Relaxed structures: Sc5Al3N8

The Al and Sc atoms of Sc5Al3N8 were arranged in different patterns on the sites that they share. All patterns used one cell of 16 atoms with 8 of these sites, and the atoms and the lattice relaxed.

Sc5Al3N8 (Pm), Pm order with 33% unlike pairs, relaxed in PBE (VASP):
{"group": "Pm", "cell": {"a": 5.36, "b": 3.09, "c": 10.215, "beta": 99.92}, "sites": [["Al", "1a", 0.4934, 0, 0.4938], ["Al", "1b", 0.008, 0.5, 0.5003], ["Al", "1b", 0.2515, 0.5, 0.2542], ["N", "1a", 0.1407, 0, 0.3801], ["N", "1a", 0.3695, 0, 0.1375], ["N", "1a", 0.6232, 0, 0.8725], ["N", "1a", 0.8729, 0, 0.6078], ["N", "1b", 0.1243, 0.5, 0.8723], ["N", "1b", 0.3685, 0.5, 0.61], ["N", "1b", 0.6133, 0.5, 0.384], ["N", "1b", 0.884, 0.5, 0.1339], ["Sc", "1a", 0.0007, 0, 0.0034], ["Sc", "1a", 0.2485, 0, 0.7425], ["Sc", "1a", 0.7546, 0, 0.2625], ["Sc", "1b", 0.5004, 0.5, 0.0054], ["Sc", "1b", 0.7464, 0.5, 0.7396]]}

Sc5Al3N8 (P2/m), Pm order with 46% unlike pairs, relaxed in PBE (VASP):
{"group": "P2/m", "cell": {"a": 5.344, "b": 3.09, "c": 10.231, "beta": 99.5}, "sites": [["Al", "1b", 0, 0.5, 0], ["Al", "2m", 0.2474, 0, 0.2452], ["N", "2m", 0.1081, 0, 0.8813], ["N", "2m", 0.3798, 0, 0.6298], ["N", "2n", 0.1303, 0.5, 0.3668], ["N", "2n", 0.3571, 0.5, 0.127], ["Sc", "1c", 0, 0, 0.5], ["Sc", "1d", 0.5, 0, 0], ["Sc", "1h", 0.5, 0.5, 0.5], ["Sc", "2n", 0.2462, 0.5, 0.7545]]}

Sc5Al3N8 (P2/m), relaxed in PBE (VASP):
{"group": "P2/m", "cell": {"a": 5.344, "b": 3.09, "c": 10.231, "beta": 99.5}, "sites": [["Al", "1c", 0, 0, 0.5], ["Al", "2n", 0.2474, 0.5, 0.7452], ["N", "2m", 0.1303, 0, 0.8668], ["N", "2m", 0.357, 0, 0.627], ["N", "2n", 0.1081, 0.5, 0.3813], ["N", "2n", 0.3798, 0.5, 0.1298], ["Sc", "1b", 0, 0.5, 0], ["Sc", "1d", 0.5, 0, 0], ["Sc", "1h", 0.5, 0.5, 0.5], ["Sc", "2m", 0.2462, 0, 0.2545]]}
